Crystal record: CoNi3Pt8 (Pm-3m)

CoNi3Pt8 was built from NiSi2 (Fm-3m) by replacing 25% of the Ni by Co in an ordered pattern, then replacing Si by Pt.

How was it computed?
We optimised the atoms and lattice with plane-wave PBEsol in GPAW, keeping the symmetry. We then ran LAK (VASP) on the result. For comparison we relaxed it with the machine-learned potential SevenNet-0 and PBE (VASP).

Computing times, on virtual CPUs of a shared server
Method | k-points | Work | Runs | Total CPU time
PBE (VASP) | 5×5×5 or 6×6×6 | 4 cells of 12 atoms, relaxed | 20 | 82 min
LAK (VASP) | 5×5×5 or 6×6×6 | 4 cells of 12 atoms, fixed geometry | 13 | 3.2 h
SevenNet-0 | n/a | 4 cells of 12 atoms, relaxed, some with phonons and elastic constants | 49 | 1.5 min
This crystal was computed as one of a series. A total includes any relaxation, mostly from another method's geometry, and further runs for band edges, spin states, other properties or references, whose cells and meshes can differ.

The density of states is a broadened average over interpolated bands, and can be 20% or more from the value at the Fermi level itself. The spins were started parallel, and another order may lie lower.

What does the calculation predict?
Property | PBEsol | SevenNet-0 | LAK | PBE
Formation energy (eV/atom) | 0.284 | 0.221 | n/a | 0.214
Spin moment per atom (μB) | 0.68 | n/a | 0.84 | 0.70
Volume per atom (Å³) | 15.37 | 15.87 | n/a | 15.99
Bulk modulus (GPa) | n/a | 211 | n/a | n/a
Density of states within 0.4 eV of E_F (states/eV per atom) | 1.40 | n/a | 0.65 | 1.38

It has no band gap in PBEsol, and the states at the Fermi level are mainly Pt d and Ni d. Local-orbital PBE in the program CP2K has no result, as it didn't converge within the allowed steps.

What is known of its stability?
At 0 K, SevenNet-0 finds it unstable, with imaginary vibration at the zone centre (down to 41i cm⁻¹). In PBEsol it is unstable against its elements.

Where are the atoms?
{"space_group": "Pm-3m (No. 221)", "abc_angstrom": [5.692, 5.692, 5.692], "angles": [90, 90, 90], "sites": [["Pt", "8g", 0.2502, 0.2502, 0.2502], ["Co", "1a", 0, 0, 0], ["Ni", "3c", 0, 0.5, 0.5]]}